Relaxed structures: GeTiO4

Films of GeTiO4 with (100) faces were cut to different thicknesses. Each has the bulk's composition, and bare surfaces. Indices refer to the conventional cell of the ordered crystal (Cmmm). The in-plane lattice was held at the bulk's, and all atoms relaxed.

The (100) surface of GeTiO4 (Cmmm), 16.2 Å film, relaxed in PBE (VASP):
30
Lattice="6.5048 0 0 0 2.9201 0 0 0 28.5247" pbc="T T F"
O 0 0 6.529
Ti 0 1.46 7.629
O 2.068 1.46 7.605
O 4.437 1.46 7.605
Ge 3.252 0 7.919
O 0 0 9.072
O 3.252 0 9.736
Ge 0 0 10.94
O 1.261 1.46 11.028
O 5.244 1.46 11.028
Ti 3.252 1.46 11.074
O 3.252 0 12.306
O 0 0 12.97
Ge 3.252 0 14.262
Ti 0 1.46 14.262
O 2.025 1.46 14.262
O 4.479 1.46 14.262
O 0 0 15.554
O 3.252 0 16.218
O 1.261 1.46 17.497
Ti 3.252 1.46 17.451
O 5.244 1.46 17.497
Ge 0 0 17.585
O 3.252 0 18.789
O 0 0 19.453
Ge 3.252 0 20.606
Ti 0 1.46 20.895
O 2.068 1.46 20.919
O 4.437 1.46 20.919
O 0 0 21.996
